Relaxed structures: SnSi11

In SnSi11, a fraction x of the Sn atoms was replaced by C. Every composition used one cell of 24 atoms with 2 of these sites, and the atoms and the lattice relaxed.

SnSi11 (Pmm2), relaxed in AM05 (SIESTA):
{"group": "Pmm2", "cell": {"a": 3.915, "b": 11.774, "c": 5.536}, "sites": [["Si", "1a", 0, 0, 0.2523], ["Si", "1b", 0, 0.5, 0.4594], ["Si", "1c", 0.5, 0, 0.0058], ["Si", "2g", 0, 0.1634, 0.5066], ["Si", "2g", 0, 0.3253, 0.2492], ["Si", "2h", 0.5, 0.1606, 0.751], ["Si", "2h", 0.5, 0.3187, 0.0093], ["Sn", "1d", 0.5, 0.5, 0.7501]]}

SnCSi22 (Amm2), relaxed in PBEsol (VASP):
{"group": "Amm2", "cell": {"a": 11.457, "b": 7.644, "c": 10.687}, "sites": [["C", "2b", 0.5, 0, 0.8721], ["Si", "2a", 0, 0, 0.2495], ["Si", "2a", 0, 0, 0.7543], ["Si", "4c", 0.1627, 0, 0.376], ["Si", "4c", 0.1779, 0, 0.8757], ["Si", "4c", 0.3206, 0, 0.2438], ["Si", "4c", 0.3618, 0, 0.76], ["Si", "4d", 0, 0.2493, 0.6258], ["Si", "4e", 0.5, 0.2016, 0.9882], ["Si", "8f", 0.1696, 0.2465, 0.5026], ["Si", "8f", 0.3405, 0.2492, 0.124], ["Sn", "2b", 0.5, 0, 0.3786]]}

SnCSi22 (Amm2), relaxed in AM05 (SIESTA):
{"group": "Amm2", "cell": {"a": 11.488, "b": 7.666, "c": 10.724}, "sites": [["C", "2b", 0.5, 0, 0.8724], ["Si", "2a", 0, 0, 0.2496], ["Si", "2a", 0, 0, 0.7542], ["Si", "4c", 0.1627, 0, 0.3761], ["Si", "4c", 0.1777, 0, 0.8757], ["Si", "4c", 0.3205, 0, 0.2437], ["Si", "4c", 0.3613, 0, 0.76], ["Si", "4d", 0, 0.2494, 0.6258], ["Si", "4e", 0.5, 0.2023, 0.9886], ["Si", "8f", 0.1695, 0.2467, 0.5026], ["Si", "8f", 0.3404, 0.2493, 0.124], ["Sn", "2b", 0.5, 0, 0.378]]}

CSi11 (Pmm2), relaxed in AM05 (SIESTA):
{"group": "Pmm2", "cell": {"a": 3.711, "b": 11.258, "c": 5.25}, "sites": [["C", "1d", 0.5, 0.5, 0.761], ["Si", "1a", 0, 0, 0.2455], ["Si", "1b", 0, 0.5, 0.5701], ["Si", "1c", 0.5, 0, 0.9824], ["Si", "2g", 0, 0.1737, 0.4833], ["Si", "2g", 0, 0.351, 0.2548], ["Si", "2h", 0.5, 0.1801, 0.7498], ["Si", "2h", 0.5, 0.3624, 0.9826]]}
